Tetragonal AgZrP2 from first principles

This crystal was derived from CuZrP2 (P4/nmm) by replacing Cu by Ag.

Method
The geometry is from r2SCAN (our DFT code, 500 eV cutoff) under symmetry constraints. Values from PBEsol (our DFT code), the machine-learned potential MACE-MPA-0 and MS-B86bl (VASP) follow a separate relaxation.

Computing times, on virtual CPUs of a shared AMD EPYC server
Method | k-points | One run
r2SCAN (our DFT code) | 11×11×5 | 41 s on 1 CPU
r2SCAN (GPAW) | 11×11×5 | not given
PBEsol (our DFT code) | 11×11×5 | 28 s on 1 CPU
SCAN (GPAW) | 11×11×5 | not given
MS-B86bl (VASP) | 11×11×5 | not given
HSE06 (our DFT code) | 9×9×4 | 63 s on 6 CPUs
MACE-MPA-0 | n/a | under 1 s on 1 CPU
One run is the wall time to compute the 8-atom cell from scratch, at fixed geometry with those k-points, plus any analysis of its bands, orbitals and charges, which differs between methods.

A machine-learned potential finds that this structure, once disturbed, distorts and gains at least 30 meV per atom. The formation energy's elemental references include orthorhombic P. MS-B86bl is a meta-GGA “made simple”, meant for molecules on metals. The density of states is a broadened average over interpolated bands, and can be 20% or more from the value at the Fermi level itself.

Properties
Property | r2SCAN | PBEsol | MACE-MPA-0 | MS-B86bl
Formation energy (eV/atom) | −0.676 | −0.692 | −0.618 | −0.610
Volume per atom (Å³) | 17.02 | 16.36 | 16.69 | 16.84
Density of states at E_F (states/eV per atom) | 0.31 | 0.36 | n/a | 0.34
Highest phonon at Γ (cm⁻¹) | n/a | 345 | 278 | n/a

It has no band gap in r2SCAN. It has none in HSE06 either.

Stability
At 0 K, PBEsol finds it unstable, with imaginary vibration at the zone centre (down to 59i cm⁻¹).

Structure
The crystal is tetragonal (P4/nmm). Its primitive cell in POSCAR format:
AgZrP2
1.0
3.7122 0 0
0 3.7122 0
0 0 9.8813
P Ag Zr
4 2 2
Direct
0 0 0.5
0.5 0.5 0.5
0.5 0 0.7978
0 0.5 0.2022
0 0 0
0.5 0.5 0
0.5 0 0.2993
0 0.5 0.7007